Relaxed structures: In3GaP4

In strained In3GaP4, one In atom in 12 (site 2 of 2) was replaced by Mg or Pb. All runs used one cell of 32 atoms, in which the atoms and the lattice normal to the strained plane relaxed.

In3GaP4 (Pmm2), under +1.5% of biaxial strain in the (001) plane, relaxed in PBEsol (VASP):
{"group": "Pmm2", "cell": {"a": 4.134, "b": 8.286, "c": 5.677}, "sites": [["Ga", "1a", 0, 0, 0.2469], ["In", "1b", 0, 0.5, 0.2513], ["In", "2h", 0.5, 0.2407, 0.7496], ["P", "1c", 0.5, 0, 0.4702], ["P", "1d", 0.5, 0.5, 0.5103], ["P", "2g", 0, 0.2371, 0.011]]}

Mg substituting for In (site 2 of 2) in In3GaP4 (Pmm2), under +1.5% of biaxial strain in the (001) plane, 1 in 12, relaxed in PBEsol (VASP):
{"group": "Fmm2", "cell": {"a": 16.537, "b": 16.572, "c": 11.309}, "sites": [["Ga", "8b", 0.25, 0.25, 0.1263], ["Ga", "8c", 0, 0.2496, 0.1287], ["In", "4a", 0, 0, 0.1243], ["In", "8d", 0.2495, 0, 0.622], ["In", "16e", 0.1236, 0.1304, 0.8736], ["In", "16e", 0.1255, 0.1278, 0.3767], ["Mg", "4a", 0, 0, 0.6274], ["P", "8c", 0, 0.1305, 0.2454], ["P", "8c", 0, 0.1317, 0.7423], ["P", "8d", 0.1233, 0, 0.4974], ["P", "8d", 0.1246, 0, 0.9932], ["P", "16e", 0.125, 0.2499, 0.5148], ["P", "16e", 0.25, 0.1313, 0.2443]]}

Pb substituting for In (site 2 of 2) in In3GaP4 (Pmm2), under +1.5% of biaxial strain in the (001) plane, 1 in 12, relaxed in PBEsol (VASP):
{"group": "Fmm2", "cell": {"a": 16.537, "b": 16.572, "c": 11.457}, "sites": [["Ga", "8b", 0.25, 0.25, 0.1266], ["Ga", "8c", 0, 0.2468, 0.1259], ["In", "4a", 0, 0, 0.1237], ["In", "8d", 0.2484, 0, 0.1241], ["In", "16e", 0.1252, 0.1308, 0.3738], ["In", "16e", 0.1265, 0.1305, 0.8764], ["P", "8c", 0, 0.1298, 0.2445], ["P", "8c", 0, 0.1403, 0.7513], ["P", "8d", 0.1242, 0, 0.9935], ["P", "8d", 0.1297, 0, 0.4893], ["P", "16e", 0.1254, 0.2497, 0.5156], ["P", "16e", 0.25, 0.1316, 0.2436], ["Pb", "4a", 0, 0, 0.6284]]}
